Crystal record: PbSi7C3Ge5 (R3m)

PbSi7C3Ge5 was built from SnSi7C3Ge5 (R3m; itself made from SiGe by substitution) by replacing Sn by Pb.

Structure relaxed by r2SCAN in our DFT code. Relaxed separately: PBEsol (our DFT code) and the machine-learned potential PET-MAD-S 1.6.

Computing times, on virtual CPUs of a shared AMD EPYC server
Method | k-points | One run
r2SCAN (our DFT code) | 9×9×9 | 2.7 min on 2 CPUs
r2SCAN (VASP) | 9×9×9 | not given
PBEsol (our DFT code) | 9×9×9 | 3.6 min on 1 CPU
SCAN+rVV10 (VASP) | 9×9×9 | not given
r2SCAN+SOC (our DFT code) | 9×9×9 | 3.7 min on 6 CPUs
HSE06 (our DFT code) | 9×9×9 | 1.7 min on 16 CPUs
PET-MAD-S 1.6 | n/a | under 1 s on 1 CPU
One run is the wall time to compute the 16-atom cell from scratch, at fixed geometry with those k-points, plus any analysis of its bands, orbitals and charges, which differs between methods.

The formation energy's elemental references include diamond-cubic C. The density of states is a broadened average over interpolated bands, and can be 20% or more from the value at the Fermi level itself.

data_PbSi7C3Ge5
_symmetry_space_group_name_H-M 'R3m'
_symmetry_Int_Tables_number 160
_cell_length_a 3.704
_cell_length_b 3.704
_cell_length_c 73.093
_cell_angle_alpha 90
_cell_angle_beta 90
_cell_angle_gamma 120
loop_
_atom_site_label
_atom_site_fract_x
_atom_site_fract_y
_atom_site_fract_z
C1 0 0 0.6502
C2 0 0 0.9053
C3 0 0 0.7819
Si1 0 0 0.6247
Si2 0 0 0.2463
Si3 0 0 0.8793
Si4 0 0 0.501
Si5 0 0 0.1229
Si6 0 0 0.7559
Si7 0 0 0.3776
Ge1 0 0 0.2788
Ge2 0 0 0.5334
Ge3 0 0 0.1554
Ge4 0 0 0.4102
Ge5 0 0 0.0322
Pb1 0 0 0.995

Formation energy (eV/atom): r2SCAN gives 0.385, PBEsol gives 0.400, PET-MAD-S 1.6 gives 0.385
Volume per atom (Å³): r2SCAN gives 18.09, PBEsol gives 17.92, PET-MAD-S 1.6 gives 18.06
Bulk modulus (GPa): PET-MAD-S 1.6 gives 93
Density of states within 0.4 eV of E_F (states/eV per atom): r2SCAN gives 0.09, PBEsol gives 0.14

It has no band gap in r2SCAN.

At 0 K, PET-MAD-S 1.6 finds no imaginary vibration at the zone centre. In r2SCAN it is unstable against its elements.